Relaxed structures: CaPd7

One point defect at a time was put into CaPd7: Ca vacancy; Pd vacancy (next to 12 Pd); Pd vacancy (next to 2 Ca and 10 Pd). The perfect cell has 32 atoms. Its lattice was held, and the atoms relaxed.

CaPd7 (Fm-3m), relaxed in BEEF-vdW (VASP):
{"group": "Fm-3m", "cell": {"a": 8.119}, "sites": [["Ca", "4a", 0, 0, 0], ["Pd", "4b", 0, 0, 0.5], ["Pd", "24d", 0, 0.25, 0.25]]}

CaPd7 (Fm-3m), relaxed in r2SCAN+SOC (our DFT code):
{"group": "Fm-3m", "cell": {"a": 7.965}, "sites": [["Ca", "4a", 0, 0, 0], ["Pd", "4b", 0, 0, 0.5], ["Pd", "24d", 0, 0.25, 0.25]]}

A neutral Ca vacancy in CaPd7 (Fm-3m), 32-atom cell, relaxed in r2SCAN (our DFT code):
{"group": "Pm-3m", "cell": {"a": 7.963}, "sites": [["Ca", "3c", 0, 0.5, 0.5], ["Pd", "1b", 0.5, 0.5, 0.5], ["Pd", "3d", 0, 0, 0.5], ["Pd", "12i", 0, 0.2417, 0.2417], ["Pd", "12j", 0.2481, 0.2481, 0.5]]}

A neutral Ca vacancy in CaPd7 (Fm-3m), 32-atom cell, relaxed in PBEsol (our DFT code):
{"group": "Pm-3m", "cell": {"a": 7.89}, "sites": [["Ca", "3c", 0, 0.5, 0.5], ["Pd", "1b", 0.5, 0.5, 0.5], ["Pd", "3d", 0, 0, 0.5], ["Pd", "12i", 0, 0.2418, 0.2418], ["Pd", "12j", 0.2481, 0.2481, 0.5]]}

A neutral Ca vacancy in CaPd7 (Fm-3m), 32-atom cell, relaxed in BEEF-vdW (VASP):
{"group": "Pm-3m", "cell": {"a": 8.119}, "sites": [["Ca", "3c", 0, 0.5, 0.5], ["Pd", "1b", 0.5, 0.5, 0.5], ["Pd", "3d", 0, 0, 0.5], ["Pd", "12i", 0, 0.2422, 0.2422], ["Pd", "12j", 0.2481, 0.2481, 0.5]]}

A neutral Ca vacancy in CaPd7 (Fm-3m), 32-atom cell, relaxed in r2SCAN+SOC (our DFT code):
{"group": "Pm-3m", "cell": {"a": 7.965}, "sites": [["Ca", "3c", 0, 0.5, 0.5], ["Pd", "1b", 0.5, 0.5, 0.5], ["Pd", "3d", 0, 0, 0.5], ["Pd", "12i", 0, 0.2417, 0.2417], ["Pd", "12j", 0.2481, 0.2481, 0.5]]}

A neutral Pd vacancy (next to 12 Pd) in CaPd7 (Fm-3m), 32-atom cell, relaxed in r2SCAN (our DFT code):
{"group": "Pm-3m", "cell": {"a": 7.963}, "sites": [["Ca", "1a", 0, 0, 0], ["Ca", "3c", 0, 0.5, 0.5], ["Pd", "3d", 0, 0, 0.5], ["Pd", "12i", 0, 0.2506, 0.2506], ["Pd", "12j", 0.2525, 0.2525, 0.5]]}

A neutral Pd vacancy (next to 12 Pd) in CaPd7 (Fm-3m), 32-atom cell, relaxed in PBEsol (our DFT code):
{"group": "Pm-3m", "cell": {"a": 7.89}, "sites": [["Ca", "1a", 0, 0, 0], ["Ca", "3c", 0, 0.5, 0.5], ["Pd", "3d", 0, 0, 0.5], ["Pd", "12i", 0, 0.2506, 0.2506], ["Pd", "12j", 0.2523, 0.2523, 0.5]]}

A neutral Pd vacancy (next to 12 Pd) in CaPd7 (Fm-3m), 32-atom cell, relaxed in BEEF-vdW (VASP):
{"group": "Pm-3m", "cell": {"a": 8.119}, "sites": [["Ca", "1a", 0, 0, 0], ["Ca", "3c", 0, 0.5, 0.5], ["Pd", "3d", 0, 0, 0.5], ["Pd", "12i", 0, 0.2505, 0.2505], ["Pd", "12j", 0.2523, 0.2523, 0.5]]}

A neutral Pd vacancy (next to 12 Pd) in CaPd7 (Fm-3m), 32-atom cell, relaxed in r2SCAN+SOC (our DFT code):
{"group": "Pm-3m", "cell": {"a": 7.965}, "sites": [["Ca", "1a", 0, 0, 0], ["Ca", "3c", 0, 0.5, 0.5], ["Pd", "3d", 0, 0, 0.5], ["Pd", "12i", 0, 0.2505, 0.2505], ["Pd", "12j", 0.2525, 0.2525, 0.5]]}

A neutral Pd vacancy (next to 2 Ca and 10 Pd) in CaPd7 (Fm-3m), 32-atom cell, relaxed in r2SCAN (our DFT code):
{"group": "Cmmm", "cell": {"a": 11.262, "b": 11.262, "c": 7.963}, "sites": [["Ca", "4h", 0.2449, 0.5, 0.5], ["Ca", "4i", 0, 0.2267, 0], ["Pd", "2b", 0, 0.5, 0], ["Pd", "2c", 0, 0.5, 0.5], ["Pd", "2d", 0, 0, 0.5], ["Pd", "4e", 0.25, 0.25, 0], ["Pd", "4f", 0.25, 0.25, 0.5], ["Pd", "4g", 0.2464, 0, 0], ["Pd", "4j", 0, 0.2498, 0.5], ["Pd", "16r", 0.1236, 0.373, 0.2444], ["Pd", "16r", 0.1263, 0.1225, 0.2539]]}

A neutral Pd vacancy (next to 2 Ca and 10 Pd) in CaPd7 (Fm-3m), 32-atom cell, relaxed in PBEsol (our DFT code):
{"group": "Cmmm", "cell": {"a": 11.159, "b": 11.159, "c": 7.89}, "sites": [["Ca", "4h", 0.2449, 0.5, 0.5], ["Ca", "4i", 0, 0.2264, 0], ["Pd", "2b", 0, 0.5, 0], ["Pd", "2c", 0, 0.5, 0.5], ["Pd", "2d", 0, 0, 0.5], ["Pd", "4e", 0.25, 0.25, 0], ["Pd", "4f", 0.25, 0.25, 0.5], ["Pd", "4g", 0.2465, 0, 0], ["Pd", "4j", 0, 0.2501, 0.5], ["Pd", "16r", 0.1236, 0.3731, 0.2445], ["Pd", "16r", 0.1264, 0.1226, 0.2542]]}

A neutral Pd vacancy (next to 2 Ca and 10 Pd) in CaPd7 (Fm-3m), 32-atom cell, relaxed in BEEF-vdW (VASP):
{"group": "Cmmm", "cell": {"a": 11.482, "b": 11.482, "c": 8.119}, "sites": [["Ca", "4h", 0.2454, 0.5, 0.5], ["Ca", "4i", 0, 0.2291, 0], ["Pd", "2b", 0, 0.5, 0], ["Pd", "2c", 0, 0.5, 0.5], ["Pd", "2d", 0, 0, 0.5], ["Pd", "4e", 0.25, 0.25, 0], ["Pd", "4f", 0.25, 0.25, 0.5], ["Pd", "4g", 0.2467, 0, 0], ["Pd", "4j", 0, 0.2498, 0.5], ["Pd", "16r", 0.1237, 0.3731, 0.245], ["Pd", "16r", 0.1262, 0.1226, 0.2535]]}

A neutral Pd vacancy (next to 2 Ca and 10 Pd) in CaPd7 (Fm-3m), 32-atom cell, relaxed in r2SCAN+SOC (our DFT code):
{"group": "Cmmm", "cell": {"a": 11.265, "b": 11.265, "c": 7.965}, "sites": [["Ca", "4h", 0.2449, 0.5, 0.5], ["Ca", "4i", 0, 0.2267, 0], ["Pd", "2b", 0, 0.5, 0], ["Pd", "2c", 0, 0.5, 0.5], ["Pd", "2d", 0, 0, 0.5], ["Pd", "4e", 0.25, 0.25, 0], ["Pd", "4f", 0.25, 0.25, 0.5], ["Pd", "4g", 0.2465, 0, 0], ["Pd", "4j", 0, 0.2499, 0.5], ["Pd", "16r", 0.1235, 0.373, 0.2444], ["Pd", "16r", 0.1264, 0.1225, 0.2539]]}
